Relaxed structures: Mg2Si

In Mg2Si, every Mg atom was replaced by Al or Ag. Each began in the structure of Mg2Si, and the atoms and the lattice relaxed within its symmetry.

Mg2Si (P4/nmm), relaxed in LDA (Quantum ESPRESSO):
{"group": "P4/nmm", "origin": 2, "cell": {"a": 4.095, "c": 6.835}, "sites": [["Mg", "2a", 0.25, 0.75, 0], ["Mg", "2c", 0.25, 0.25, 0.6423], ["Si", "2c", 0.25, 0.25, 0.2555]]}

Mg2Si (P4/nmm), relaxed in vdW-DF3-opt1 (Quantum ESPRESSO):
{"group": "P4/nmm", "origin": 2, "cell": {"a": 4.151, "c": 6.906}, "sites": [["Mg", "2a", 0.25, 0.75, 0], ["Mg", "2c", 0.25, 0.25, 0.6418], ["Si", "2c", 0.25, 0.25, 0.2551]]}

Mg2Si (P4/nmm), relaxed in LAK (VASP):
{"group": "P4/nmm", "origin": 2, "cell": {"a": 4.148, "c": 6.834}, "sites": [["Mg", "2a", 0.25, 0.75, 0], ["Mg", "2c", 0.25, 0.25, 0.6439], ["Si", "2c", 0.25, 0.25, 0.2546]]}

Mg2Si (P4/nmm), relaxed in HSE06 (VASP):
{"group": "P4/nmm", "origin": 2, "cell": {"a": 4.163, "c": 6.881}, "sites": [["Mg", "2a", 0.25, 0.75, 0], ["Mg", "2c", 0.25, 0.25, 0.6401], ["Si", "2c", 0.25, 0.25, 0.2532]]}

Mg2Si (P4/nmm), relaxed in vdW-DF2 (SIESTA):
{"group": "P4/nmm", "origin": 2, "cell": {"a": 4.278, "c": 6.941}, "sites": [["Mg", "2a", 0.25, 0.75, 0], ["Mg", "2c", 0.25, 0.25, 0.6424], ["Si", "2c", 0.25, 0.25, 0.2542]]}

Al2Si (P4/nmm), unstable to distortion according to a learned potential, relaxed in r2SCAN (VASP):
{"group": "P4/nmm", "origin": 2, "cell": {"a": 3.81, "c": 6.638}, "sites": [["Al", "2a", 0.25, 0.75, 0], ["Al", "2c", 0.25, 0.25, 0.6692], ["Si", "2c", 0.25, 0.25, 0.2835]]}

Al2Si (P4/nmm), unstable to distortion according to a learned potential, relaxed in PBEsol (VASP):
{"group": "P4/nmm", "origin": 2, "cell": {"a": 3.806, "c": 6.725}, "sites": [["Al", "2a", 0.25, 0.75, 0], ["Al", "2c", 0.25, 0.25, 0.6603], ["Si", "2c", 0.25, 0.25, 0.2795]]}

Al2Si (P4/nmm), unstable to distortion according to a learned potential, relaxed in vdW-DF3-opt1 (Quantum ESPRESSO):
{"group": "P4/nmm", "origin": 2, "cell": {"a": 3.841, "c": 6.797}, "sites": [["Al", "2a", 0.25, 0.75, 0], ["Al", "2c", 0.25, 0.25, 0.6593], ["Si", "2c", 0.25, 0.25, 0.2797]]}

Al2Si (P4/nmm), unstable to distortion according to a learned potential, relaxed in LAK (VASP):
{"group": "P4/nmm", "origin": 2, "cell": {"a": 3.803, "c": 6.598}, "sites": [["Al", "2a", 0.25, 0.75, 0], ["Al", "2c", 0.25, 0.25, 0.6699], ["Si", "2c", 0.25, 0.25, 0.284]]}

Al2Si (P4/nmm), unstable to distortion according to a learned potential, relaxed in HSE06 (VASP):
{"group": "P4/nmm", "origin": 2, "cell": {"a": 3.834, "c": 6.657}, "sites": [["Al", "2a", 0.25, 0.75, 0], ["Al", "2c", 0.25, 0.25, 0.6638], ["Si", "2c", 0.25, 0.25, 0.2786]]}

Al2Si (P4/nmm), unstable to distortion according to a learned potential, relaxed in vdW-DF2 (SIESTA):
{"group": "P4/nmm", "origin": 2, "cell": {"a": 3.951, "c": 6.948}, "sites": [["Al", "2a", 0.25, 0.75, 0], ["Al", "2c", 0.25, 0.25, 0.6662], ["Si", "2c", 0.25, 0.25, 0.2835]]}

Ag2Si (P4/nmm), relaxed in PBEsol (VASP):
{"group": "P4/nmm", "origin": 2, "cell": {"a": 3.942, "c": 6.474}, "sites": [["Ag", "2a", 0.25, 0.75, 0], ["Ag", "2c", 0.25, 0.25, 0.6689], ["Si", "2c", 0.25, 0.25, 0.2849]]}

Ag2Si (P4/nmm), relaxed in LDA (Quantum ESPRESSO):
{"group": "P4/nmm", "origin": 2, "cell": {"a": 3.912, "c": 6.384}, "sites": [["Ag", "2a", 0.25, 0.75, 0], ["Ag", "2c", 0.25, 0.25, 0.6711], ["Si", "2c", 0.25, 0.25, 0.2865]]}

Ag2Si (P4/nmm), relaxed in vdW-DF3-opt1 (Quantum ESPRESSO):
{"group": "P4/nmm", "origin": 2, "cell": {"a": 3.966, "c": 6.505}, "sites": [["Ag", "2a", 0.25, 0.75, 0], ["Ag", "2c", 0.25, 0.25, 0.6713], ["Si", "2c", 0.25, 0.25, 0.287]]}

Ag2Si (P4/nmm), relaxed in LAK (VASP):
{"group": "P4/nmm", "origin": 2, "cell": {"a": 4.084, "c": 6.703}, "sites": [["Ag", "2a", 0.25, 0.75, 0], ["Ag", "2c", 0.25, 0.25, 0.6574], ["Si", "2c", 0.25, 0.25, 0.2751]]}

Ag2Si (P4/nmm), relaxed in HSE06 (VASP):
{"group": "P4/nmm", "origin": 2, "cell": {"a": 4.01, "c": 6.532}, "sites": [["Ag", "2a", 0.25, 0.75, 0], ["Ag", "2c", 0.25, 0.25, 0.6683], ["Si", "2c", 0.25, 0.25, 0.2818]]}

Ag2Si (P4/nmm), relaxed in vdW-DF2 (SIESTA):
{"group": "P4/nmm", "origin": 2, "cell": {"a": 4.239, "c": 6.786}, "sites": [["Ag", "2a", 0.25, 0.75, 0], ["Ag", "2c", 0.25, 0.25, 0.6767], ["Si", "2c", 0.25, 0.25, 0.2884]]}

Al2Si (P4/nmm), held on the lattice of Mg2Si, relaxed in r2SCAN (VASP):
{"group": "P4/nmm", "origin": 2, "cell": {"a": 4.16, "c": 6.87}, "sites": [["Al", "2a", 0.25, 0.75, 0], ["Al", "2c", 0.25, 0.25, 0.6702], ["Si", "2c", 0.25, 0.25, 0.2623]]}

Al2Si (P4/nmm), held on the lattice of Mg2Si, relaxed in PBEsol (VASP):
{"group": "P4/nmm", "origin": 2, "cell": {"a": 4.137, "c": 6.912}, "sites": [["Al", "2a", 0.25, 0.75, 0], ["Al", "2c", 0.25, 0.25, 0.6504], ["Si", "2c", 0.25, 0.25, 0.2576]]}

Al2Si (P4/nmm), held on the lattice of Mg2Si, relaxed in vdW-DF3-opt1 (Quantum ESPRESSO):
{"group": "P4/nmm", "origin": 2, "cell": {"a": 4.151, "c": 6.906}, "sites": [["Al", "2a", 0.25, 0.75, 0], ["Al", "2c", 0.25, 0.25, 0.6479], ["Si", "2c", 0.25, 0.25, 0.2563]]}

Al2Si (P4/nmm), held on the lattice of Mg2Si, relaxed in LAK (VASP):
{"group": "P4/nmm", "origin": 2, "cell": {"a": 4.148, "c": 6.834}, "sites": [["Al", "2a", 0.25, 0.75, 0], ["Al", "2c", 0.25, 0.25, 0.6776], ["Si", "2c", 0.25, 0.25, 0.2684]]}

Al2Si (P4/nmm), held on the lattice of Mg2Si, relaxed in HSE06 (VASP):
{"group": "P4/nmm", "origin": 2, "cell": {"a": 4.163, "c": 6.881}, "sites": [["Al", "2a", 0.25, 0.75, 0], ["Al", "2c", 0.25, 0.25, 0.6459], ["Si", "2c", 0.25, 0.25, 0.2534]]}

Al2Si (P4/nmm), held on the lattice of Mg2Si, relaxed in vdW-DF2 (SIESTA):
{"group": "P4/nmm", "origin": 2, "cell": {"a": 4.278, "c": 6.941}, "sites": [["Al", "2a", 0.25, 0.75, 0], ["Al", "2c", 0.25, 0.25, 0.6315], ["Si", "2c", 0.25, 0.25, 0.2342]]}
